Relaxed structures: PtCoO2

The amount of Cu in PtCoO2 was varied, by putting it in place of one Co atom in cells of 28 and 16 atoms. In each cell the atoms and the lattice relaxed.

Cu substituting for Co in PtCoO2 (R-3m), 25% Cu, spin-polarized, relaxed in r2SCAN (VASP):
{"group": "R-3m", "cell": {"a": 5.68, "c": 17.926}, "sites": [["Co", "9d", 0, 0.5, 0.5], ["Cu", "3b", 0, 0, 0.5], ["O", "6c", 0, 0, 0.1121], ["O", "18h", 0.0123, 0.5061, 0.8889], ["Pt", "3a", 0, 0, 0], ["Pt", "9e", 0, 0.5, 0]]}
